Relaxed structures: RhAl3

Films of RhAl3 with (110) faces were cut to different thicknesses. Each has the bulk's composition, and bare surfaces. The in-plane lattice was held at the bulk's, and all atoms relaxed.

The (110) surface of RhAl3 (P4/mmm), 4.0 Å film, relaxed in PBE (VASP):
8
Lattice="7.5193 0 0 0 4.0373 0 0 0 15.0175" pbc="T T F"
Al 1.54 0 6.49
Al 5.979 0 6.49
Rh 0 2.019 6.483
Al 3.76 2.019 6.56
Rh 0 0 8.534
Al 3.76 0 8.458
Al 1.54 2.019 8.528
Al 5.979 2.019 8.528

The (110) surface of RhAl3 (P4/mmm), 6.1 Å film, relaxed in PBE (VASP):
12
Lattice="7.5193 0 0 0 4.0373 0 0 0 17.035" pbc="T T F"
Al 1.564 0 6.427
Al 5.955 0 6.427
Rh 0 2.019 6.511
Al 3.76 2.019 6.563
Rh 0 0 8.517
Al 3.76 0 8.517
Al 1.566 2.019 8.517
Al 5.953 2.019 8.517
Rh 0 2.019 10.524
Al 3.76 2.019 10.472
Al 1.564 0 10.608
Al 5.955 0 10.608

The (110) surface of RhAl3 (P4/mmm), 8.1 Å film, relaxed in PBE (VASP):
16
Lattice="7.5193 0 0 0 4.0373 0 0 0 19.0525" pbc="T T F"
Al 1.564 0 6.41
Al 5.955 0 6.41
Rh 0 2.019 6.498
Al 3.76 2.019 6.486
Rh 0 0 8.531
Al 3.76 0 8.479
Al 1.6 2.019 8.476
Al 5.919 2.019 8.476
Rh 0 2.019 10.522
Al 1.6 0 10.577
Al 5.919 0 10.577
Al 3.76 2.019 10.574
Rh 0 0 12.555
Al 3.76 0 12.566
Al 1.564 2.019 12.642
Al 5.955 2.019 12.642

The (110) surface of RhAl3 (P4/mmm), 10.1 Å film, relaxed in PBE (VASP):
20
Lattice="7.5193 0 0 0 4.0373 0 0 0 21.07" pbc="T T F"
Al 1.575 0 6.423
Al 5.944 0 6.423
Rh 0 2.019 6.487
Al 3.76 2.019 6.515
Rh 0 0 8.526
Al 3.76 0 8.492
Al 1.595 2.019 8.464
Al 5.924 2.019 8.464
Al 1.631 0 10.535
Al 5.888 0 10.535
Rh 0 2.019 10.535
Al 3.76 2.019 10.535
Rh 0 0 12.544
Al 3.76 0 12.578
Al 1.595 2.019 12.606
Al 5.924 2.019 12.606
Al 1.575 0 14.647
Al 5.944 0 14.647
Rh 0 2.019 14.583
Al 3.76 2.019 14.555
